Relaxed structures: Cu2Al3

A uniaxial stress strained Cu2Al3 along [100]. Positive strain is tensile. Indices refer to the conventional cell of the ordered crystal (Immm). On the cubic axes of the simpler crystal in which Al and Cu aren't told apart, [100] is of the type <110>. The atoms and the rest of the lattice relaxed, so that the only stress is the imposed one.

Cu2Al3 (Immm), -0.8% uniaxial strain along [100], relaxed in PBEsol (VASP):
{"group": "Immm", "cell": {"a": 2.71, "b": 3.629, "c": 14.036}, "sites": [["Al", "2c", 0, 0, 0.5], ["Al", "4i", 0, 0, 0.3058], ["Cu", "4i", 0, 0, 0.0998]]}

Cu2Al3 (Immm), +0.8% uniaxial strain along [100], relaxed in PBEsol (VASP):
{"group": "Immm", "cell": {"a": 2.754, "b": 3.617, "c": 13.899}, "sites": [["Al", "2c", 0, 0, 0.5], ["Al", "4i", 0, 0, 0.3055], ["Cu", "4i", 0, 0, 0.1003]]}

Cu2Al3 (Immm), +1.6% uniaxial strain along [100], relaxed in PBEsol (VASP):
{"group": "Immm", "cell": {"a": 2.775, "b": 3.619, "c": 13.798}, "sites": [["Al", "2d", 0, 0.5, 0], ["Al", "4j", 0, 0.5, 0.1947], ["Cu", "4j", 0, 0.5, 0.3993]]}

Cu2Al3 (Immm), +1.6% uniaxial strain along [100], other dimensions held, relaxed in PBEsol (VASP):
{"group": "Immm", "cell": {"a": 2.775, "b": 3.624, "c": 13.961}, "sites": [["Al", "2c", 0, 0, 0.5], ["Al", "4i", 0, 0, 0.3057], ["Cu", "4i", 0, 0, 0.1003]]}
